Relaxed structures: Ti4Nb4Rh

One point defect at a time was put into Ti4Nb4Rh: Ti vacancy; Nb-on-Ti antisite. The perfect cell has 27 atoms. Its lattice was held, and the atoms relaxed.

A neutral Ti vacancy in Ti4Nb4Rh (I4/mmm), 27-atom cell, relaxed in r2SCAN:
{"group": "Fmm2", "cell": {"a": 9.611, "b": 13.76, "c": 13.76}, "sites": [["Nb", "8c", 0, 0.1708, 0.1565], ["Nb", "8c", 0, 0.177, 0.8366], ["Nb", "16e", 0.1571, 0.1508, 0.3283], ["Nb", "16e", 0.1688, 0.1659, 0.6719], ["Rh", "4a", 0, 0, 0.9989], ["Rh", "8d", 0.173, 0, 0.5049], ["Ti", "4a", 0, 0, 0.665], ["Ti", "8c", 0, 0.1484, 0.5021], ["Ti", "8d", 0.157, 0, 0.8448], ["Ti", "8d", 0.166, 0, 0.1583], ["Ti", "16e", 0.17, 0.162, 0.997]]}

A neutral Ti vacancy in Ti4Nb4Rh (I4/mmm), 27-atom cell, relaxed in PBEsol:
{"group": "Fmm2", "cell": {"a": 9.566, "b": 13.589, "c": 13.589}, "sites": [["Nb", "8c", 0, 0.1697, 0.1582], ["Nb", "8c", 0, 0.1759, 0.8365], ["Nb", "16e", 0.1582, 0.1519, 0.3294], ["Nb", "16e", 0.1684, 0.1656, 0.6708], ["Rh", "4a", 0, 0, 0.999], ["Rh", "8d", 0.1729, 0, 0.5038], ["Ti", "4a", 0, 0, 0.6643], ["Ti", "8c", 0, 0.1494, 0.5016], ["Ti", "8d", 0.1576, 0, 0.8436], ["Ti", "8d", 0.1666, 0, 0.1591], ["Ti", "16e", 0.1691, 0.1625, 0.9973]]}

A neutral Nb-on-Ti antisite in Ti4Nb4Rh (I4/mmm), 27-atom cell, relaxed in r2SCAN:
{"group": "Fmm2", "cell": {"a": 9.611, "b": 13.76, "c": 13.76}, "sites": [["Nb", "4a", 0, 0, 0.3359], ["Nb", "8c", 0, 0.1668, 0.1659], ["Nb", "8c", 0, 0.168, 0.8335], ["Nb", "16e", 0.1668, 0.1667, 0.667], ["Nb", "16e", 0.1669, 0.1656, 0.3331], ["Rh", "4a", 0, 0, 0.9996], ["Rh", "8d", 0.1684, 0, 0.5008], ["Ti", "4a", 0, 0, 0.6586], ["Ti", "8c", 0, 0.1598, 0.5014], ["Ti", "8d", 0.1644, 0, 0.8414], ["Ti", "8d", 0.166, 0, 0.1594], ["Ti", "16e", 0.1665, 0.1588, 0.0001]]}

A neutral Nb-on-Ti antisite in Ti4Nb4Rh (I4/mmm), 27-atom cell, relaxed in PBEsol:
{"group": "Fmm2", "cell": {"a": 9.566, "b": 13.589, "c": 13.589}, "sites": [["Nb", "4a", 0, 0, 0.336], ["Nb", "8c", 0, 0.1665, 0.1656], ["Nb", "8c", 0, 0.1675, 0.8339], ["Nb", "16e", 0.1668, 0.1654, 0.3337], ["Nb", "16e", 0.1669, 0.1664, 0.6664], ["Rh", "4a", 0, 0, 0.9996], ["Rh", "8d", 0.1686, 0, 0.5008], ["Ti", "4a", 0, 0, 0.6591], ["Ti", "8c", 0, 0.1602, 0.5015], ["Ti", "8d", 0.1646, 0, 0.8409], ["Ti", "8d", 0.1662, 0, 0.1598], ["Ti", "16e", 0.1664, 0.1595, 0]]}
